Relaxed structures: K2TaSbO6

The amount of N in K2TaSbO6 was varied, by putting it in place of one O atom (next to 2 Ta) in cells of 50, 20 and 10 atoms. In each cell the atoms and the lattice relaxed.

K2TaSbO6 (P4/mmm), relaxed in rSCAN (VASP):
{"group": "P4/mmm", "cell": {"a": 3.978, "c": 7.922}, "sites": [["K", "2h", 0.5, 0.5, 0.2514], ["O", "2e", 0, 0.5, 0.5], ["O", "2f", 0, 0.5, 0], ["O", "2g", 0, 0, 0.2509], ["Sb", "1b", 0, 0, 0.5], ["Ta", "1a", 0, 0, 0]]}

N substituting for O (next to 2 Ta) in K2TaSbO6 (P4/mmm), 3.33% N, spin-polarized, relaxed in r2SCAN (our DFT code):
{"group": "P2/m", "cell": {"a": 8.909, "b": 7.934, "c": 8.936, "beta": 90.25}, "sites": [["K", "2i", 0, 0.2477, 0], ["K", "4o", 0.1996, 0.2457, 0.5992], ["K", "4o", 0.3999, 0.2479, 0.1993], ["N", "1f", 0, 0.5, 0.5], ["O", "1c", 0, 0, 0.5], ["O", "1d", 0.5, 0, 0], ["O", "1e", 0.5, 0.5, 0], ["O", "2l", 0.5, 0.2498, 0.5], ["O", "2m", 0.1002, 0, 0.7998], ["O", "2m", 0.2008, 0, 0.0981], ["O", "2m", 0.3005, 0, 0.3997], ["O", "2m", 0.4003, 0, 0.6996], ["O", "2n", 0.1013, 0.5, 0.7935], ["O", "2n", 0.1999, 0.5, 0.0932], ["O", "2n", 0.2974, 0.5, 0.4018], ["O", "2n", 0.4025, 0.5, 0.699], ["O", "4o", 0.1033, 0.248, 0.2938], ["O", "4o", 0.3009, 0.2497, 0.8976], ["Sb", "1g", 0.5, 0, 0.5], ["Sb", "2m", 0.1007, 0, 0.2986], ["Sb", "2m", 0.3002, 0, 0.8993], ["Ta", "1h", 0.5, 0.5, 0.5], ["Ta", "2n", 0.101, 0.5, 0.2968], ["Ta", "2n", 0.3014, 0.5, 0.899]]}

N substituting for O (next to 2 Ta) in K2TaSbO6 (P4/mmm), 3.33% N, spin-polarized, relaxed in PBEsol (our DFT code):
{"group": "P2/m", "cell": {"a": 8.919, "b": 7.937, "c": 8.939, "beta": 90.2}, "sites": [["K", "2i", 0, 0.2483, 0], ["K", "4o", 0.1999, 0.2461, 0.5994], ["K", "4o", 0.3997, 0.2484, 0.1994], ["N", "1f", 0, 0.5, 0.5], ["O", "1c", 0, 0, 0.5], ["O", "1d", 0.5, 0, 0], ["O", "1e", 0.5, 0.5, 0], ["O", "2l", 0.5, 0.2506, 0.5], ["O", "2m", 0.1002, 0, 0.7997], ["O", "2m", 0.2007, 0, 0.0982], ["O", "2m", 0.3004, 0, 0.3998], ["O", "2m", 0.4004, 0, 0.6997], ["O", "2n", 0.1016, 0.5, 0.7933], ["O", "2n", 0.1994, 0.5, 0.093], ["O", "2n", 0.2975, 0.5, 0.4018], ["O", "2n", 0.4025, 0.5, 0.6989], ["O", "4o", 0.1033, 0.249, 0.2939], ["O", "4o", 0.301, 0.2505, 0.8976], ["Sb", "1g", 0.5, 0, 0.5], ["Sb", "2m", 0.1006, 0, 0.2987], ["Sb", "2m", 0.3003, 0, 0.8994], ["Ta", "1h", 0.5, 0.5, 0.5], ["Ta", "2n", 0.1, 0.5, 0.2985], ["Ta", "2n", 0.3014, 0.5, 0.8997]]}

N substituting for O (next to 2 Ta) in K2TaSbO6 (P4/mmm), 8.33% N, spin-polarized, relaxed in r2SCAN (our DFT code):
{"group": "Fmmm", "cell": {"a": 7.982, "b": 8.07, "c": 15.838}, "sites": [["K", "16n", 0.2482, 0, 0.1253], ["N", "4b", 0, 0, 0.5], ["O", "4a", 0, 0, 0], ["O", "8e", 0.25, 0.25, 0], ["O", "8f", 0.25, 0.25, 0.25], ["O", "8i", 0, 0, 0.2474], ["O", "16m", 0, 0.2444, 0.3748], ["Sb", "8c", 0, 0.25, 0.25], ["Ta", "8h", 0, 0.2474, 0]]}

N substituting for O (next to 2 Ta) in K2TaSbO6 (P4/mmm), 8.33% N, spin-polarized, relaxed in PBEsol (our DFT code):
{"group": "Fmmm", "cell": {"a": 7.973, "b": 8.049, "c": 15.886}, "sites": [["K", "16n", 0.2491, 0, 0.1263], ["N", "4b", 0, 0, 0.5], ["O", "4a", 0, 0, 0], ["O", "8e", 0.25, 0.25, 0], ["O", "8f", 0.25, 0.25, 0.25], ["O", "8i", 0, 0, 0.251], ["O", "16m", 0, 0.2479, 0.1254], ["Sb", "8c", 0, 0.25, 0.25], ["Ta", "8h", 0, 0.2482, 0]]}

N substituting for O (next to 2 Ta) in K2TaSbO6 (P4/mmm), 16.7% N, spin-polarized, relaxed in r2SCAN (our DFT code):
10
Lattice="4.0713 0 0 0 3.9918 0 0 0 7.9384" pbc="T T T"
O 0 0 1.917
K 2.036 1.996 1.9
Ta 0 0 3.917
N 2.036 0 3.917
O 0 1.996 3.917
O 0 0 5.918
K 2.036 1.996 5.935
Sb 0 0 7.887
O 2.036 0 7.887
O 0 1.996 7.887

N substituting for O (next to 2 Ta) in K2TaSbO6 (P4/mmm), 16.7% N, spin-polarized, relaxed in PBEsol (our DFT code):
10
Lattice="4.0432 0 0 0 3.9934 0 0 0 7.9605" pbc="T T T"
O 0 0 1.926
K 2.022 1.997 1.896
Ta 0 0 3.928
N 2.022 0 3.928
O 0 1.997 3.928
O 0 0 5.931
K 2.022 1.997 5.961
Sb 0 0 7.909
O 2.022 0 7.909
O 0 1.997 7.909

N substituting for O (next to 2 Ta) in K2TaSbO6 (P4/mmm), 16.7% N, spin-polarized, relaxed in rSCAN (VASP):
10
Lattice="4.0463 0 0 0 3.9841 0 0 0 7.9573" pbc="T T T"
O 0 0 1.915
K 2.023 1.992 1.876
Ta 0 0 3.927
N 2.023 0 3.927
O 0 1.992 3.927
O 0 0 5.939
K 2.023 1.992 5.977
Sb 0 0 7.905
O 2.023 0 7.905
O 0 1.992 7.905
